Relaxed structures: GeTe

Biaxial strain was applied to a sheet of GeTe in its plane. Positive strain is tensile. Only the atoms relaxed in the strained cells.

A sheet of GeTe, -3% biaxial strain in its plane, relaxed in PBEsol (Quantum ESPRESSO):
4
Lattice="4.1026 0 0 0 4.0484 0 0 0 15.8329" pbc="T T F"
Te 2.291 3.036 6.345
Ge 0.25 1.012 6.779
Ge 2.301 3.036 9.054
Te 0.24 1.012 9.488

A sheet of GeTe, -1.5% biaxial strain in its plane, relaxed in PBEsol (Quantum ESPRESSO):
4
Lattice="4.166 0 0 0 4.111 0 0 0 15.8329" pbc="T T F"
Te 2.274 3.083 6.375
Ge 0.306 1.028 6.759
Ge 2.389 3.083 9.074
Te 0.191 1.028 9.458

A sheet of GeTe, +1.5% biaxial strain in its plane, relaxed in PBEsol (Quantum ESPRESSO):
4
Lattice="4.2929 0 0 0 4.2362 0 0 0 15.8329" pbc="T T F"
Te 2.288 3.177 6.421
Ge 0.371 1.059 6.726
Ge 2.517 3.177 9.107
Te 0.142 1.059 9.412

A sheet of GeTe, +3% biaxial strain in its plane, relaxed in PBEsol (Quantum ESPRESSO):
4
Lattice="4.3564 0 0 0 4.2988 0 0 0 15.8329" pbc="T T F"
Te 2.295 3.224 6.443
Ge 0.403 1.075 6.711
Ge 2.581 3.224 9.121
Te 0.117 1.075 9.39
